Relaxed structures: In5Ga3Sb8

In In5Ga3Sb8, every Sb atom was replaced by P or As. Each began in the structure of In5Ga3Sb8, and the atoms and the lattice relaxed within its symmetry.

In5Ga3Sb8 (C2/m), unstable to distortion according to a learned potential, relaxed in PBEsol:
{"group": "C2/m", "cell": {"a": 14.873, "b": 8.274, "c": 7.104, "beta": 109.24}, "sites": [["Ga", "2a", 0, 0, 0], ["Ga", "4h", 0, 0.2501, 0.5], ["In", "2b", 0, 0.5, 0], ["In", "4e", 0.25, 0.25, 0], ["In", "4i", 0.2477, 0.5, 0.4834], ["Sb", "4i", 0.1126, 0, 0.7464], ["Sb", "4i", 0.1188, 0.5, 0.7322], ["Sb", "8j", 0.1175, 0.2386, 0.2507]]}

In5Ga3Sb8 (C2/m), unstable to distortion according to a learned potential, relaxed in HSE06:
{"group": "C2/m", "cell": {"a": 14.907, "b": 8.331, "c": 7.177, "beta": 109.22}, "sites": [["Ga", "2a", 0, 0, 0], ["Ga", "4h", 0, 0.2504, 0.5], ["In", "2b", 0, 0.5, 0], ["In", "4e", 0.25, 0.25, 0], ["In", "4i", 0.2481, 0.5, 0.4851], ["Sb", "4i", 0.1128, 0, 0.7464], ["Sb", "4i", 0.1194, 0.5, 0.7327], ["Sb", "8j", 0.1178, 0.2395, 0.2506]]}

In5Ga3P8 (C2/m), unstable to distortion according to a learned potential, relaxed in r2SCAN:
{"group": "C2/m", "cell": {"a": 13.126, "b": 7.595, "c": 6.55, "beta": 109.27}, "sites": [["Ga", "2a", 0, 0, 0], ["Ga", "4h", 0, 0.2488, 0.5], ["In", "2b", 0, 0.5, 0], ["In", "4e", 0.25, 0.25, 0], ["In", "4i", 0.2491, 0.5, 0.4916], ["P", "4i", 0.1162, 0, 0.7532], ["P", "4i", 0.1203, 0.5, 0.7388], ["P", "8j", 0.1153, 0.2409, 0.2573]]}

In5Ga3P8 (C2/m), unstable to distortion according to a learned potential, relaxed in PBEsol:
{"group": "C2/m", "cell": {"a": 13.022, "b": 7.539, "c": 6.514, "beta": 109.33}, "sites": [["Ga", "2a", 0, 0, 0], ["Ga", "4h", 0, 0.2487, 0.5], ["In", "2b", 0, 0.5, 0], ["In", "4e", 0.25, 0.25, 0], ["In", "4i", 0.2487, 0.5, 0.4894], ["P", "4i", 0.1139, 0, 0.747], ["P", "4i", 0.1182, 0.5, 0.7327], ["P", "8j", 0.1163, 0.2397, 0.2519]]}

In5Ga3As8 (C2/m), unstable to distortion according to a learned potential, relaxed in PBEsol:
{"group": "C2/m", "cell": {"a": 13.545, "b": 7.821, "c": 6.75, "beta": 109.46}, "sites": [["As", "4i", 0.1131, 0, 0.7457], ["As", "4i", 0.1187, 0.5, 0.7325], ["As", "8j", 0.1165, 0.239, 0.2515], ["Ga", "2a", 0, 0, 0], ["Ga", "4h", 0, 0.2496, 0.5], ["In", "2b", 0, 0.5, 0], ["In", "4e", 0.25, 0.25, 0], ["In", "4i", 0.2482, 0.5, 0.4867]]}

In5Ga3As8 (C2/m), unstable to distortion according to a learned potential, relaxed in HSE06:
{"group": "C2/m", "cell": {"a": 13.59, "b": 7.864, "c": 6.794, "beta": 109.25}, "sites": [["As", "4i", 0.1187, 0, 0.7564], ["As", "4i", 0.1221, 0.5, 0.7414], ["As", "8j", 0.1134, 0.2398, 0.2598], ["Ga", "2a", 0, 0, 0], ["Ga", "4h", 0, 0.2516, 0.5], ["In", "2b", 0, 0.5, 0], ["In", "4e", 0.25, 0.25, 0], ["In", "4i", 0.2485, 0.5, 0.4891]]}

In5Ga3As8 (C2/m), held on the lattice of In5Ga3Sb8, relaxed in r2SCAN:
{"group": "C2/m", "cell": {"a": 14.862, "b": 8.368, "c": 7.215, "beta": 109.3}, "sites": [["As", "4i", 0.0777, 0, 0.7495], ["As", "4i", 0.1007, 0.5, 0.7146], ["As", "8j", 0.1466, 0.2544, 0.2395], ["Ga", "2a", 0, 0, 0], ["Ga", "4h", 0, 0.2502, 0.5], ["In", "2b", 0, 0.5, 0], ["In", "4e", 0.25, 0.25, 0], ["In", "4i", 0.2338, 0.5, 0.5149]]}

In5Ga3As8 (C2/m), held on the lattice of In5Ga3Sb8, relaxed in PBEsol:
{"group": "C2/m", "cell": {"a": 14.838, "b": 8.276, "c": 7.119, "beta": 109.24}, "sites": [["As", "4i", 0.085, 0, 0.7494], ["As", "4i", 0.1001, 0.5, 0.7183], ["As", "8j", 0.1402, 0.248, 0.2422], ["Ga", "2a", 0, 0, 0], ["Ga", "4h", 0, 0.2477, 0.5], ["In", "2b", 0, 0.5, 0], ["In", "4e", 0.25, 0.25, 0], ["In", "4i", 0.2349, 0.5, 0.5107]]}

In5Ga3As8 (C2/m), held on the lattice of In5Ga3Sb8, relaxed in HSE06:
{"group": "C2/m", "cell": {"a": 14.902, "b": 8.332, "c": 7.18, "beta": 109.21}, "sites": [["As", "4i", 0.0763, 0, 0.7473], ["As", "4i", 0.0997, 0.5, 0.7112], ["As", "8j", 0.1478, 0.2554, 0.24], ["Ga", "2a", 0, 0, 0], ["Ga", "4h", 0, 0.2497, 0.5], ["In", "2b", 0, 0.5, 0], ["In", "4e", 0.25, 0.25, 0], ["In", "4i", 0.2339, 0.5, 0.5145]]}
